Crystal record: LaMn4C4 (P42/n)

The starting structure is that of LaRu4B4 (P42/n), with Ru replaced by Mn, and B replaced by C.

Method
VASP relaxed the atoms and the lattice in PBE, with PBE PAW potentials (C, Mn_pv, La), a 520 eV cutoff, Gaussian smearing of 0.1 eV and 4×4×7 k-points along the computed cell's own vectors. The spins are collinear and spin–orbit coupling is left out, so no moment has an orbital part. An atom's moment is the part within a sphere round it, so the atoms' moments needn't add up to the cell's. In a test, a search of spin orders like the one below ended with antiparallel spins for three in four known antiferromagnets, and with parallel ones for seven in eight ferromagnets.

Computing times, on virtual CPUs of a shared server
Method | k-points | Work | Runs | Total CPU time
PBE (VASP) | 4×4×7 | 1 cell of 18 atoms, relaxed | 5 | 1.7 h
A total includes any relaxation, mostly from another method's geometry, and further runs for band edges, spin states, other properties or references, whose cells and meshes can differ.

The PBE formation energy is against the pure elements, each relaxed by the same method, and has no fitted corrections. In a test on known compounds, such values lay typically 0.05 eV per atom from measured enthalpies, and over 0.18 in one case of ten. It doesn't show whether the crystal is stable against other compounds.

Results
Property | Method and value
Net spin moment of the 18-atom cell | PBE gives 1.82 μB
Formation energy | PBE gives −0.029 eV/atom
Volume | PBE gives 10.19 Å³ per atom

In PBE the state given has parallel spins, and no gap or one of under 0.1 eV. Its spins started with sizes of 4 μB on Mn. The crystal was first relaxed from a start with parallel spins, and two other patterns of signs were then tried at that geometry. The first state is the one given. The nearest other had antiparallel spins that cancel, and lay 4 meV per atom of Mn above it. So small a difference leaves the true order open. The relaxation kept the symmetry of the atoms and their starting spins. Any distortions of under 0.02 Å were then averaged out.

Structure
The crystal is tetragonal, P42/n (No. 86, origin choice 1), with a = 7.107 Å, c = 3.633 Å. These and the sites are of the conventional cell, and the computed one has 18 atoms.

Element | Site | Position | Spin moment in PBE (μB)
C | 8g | 0.1691, 0.7138, 0.1212 | −0.01
Mn | 8g | 0.1025, 0.3524, 0.1230 | 0.24
La | 2b | 0, 0, 1/2 | 0.00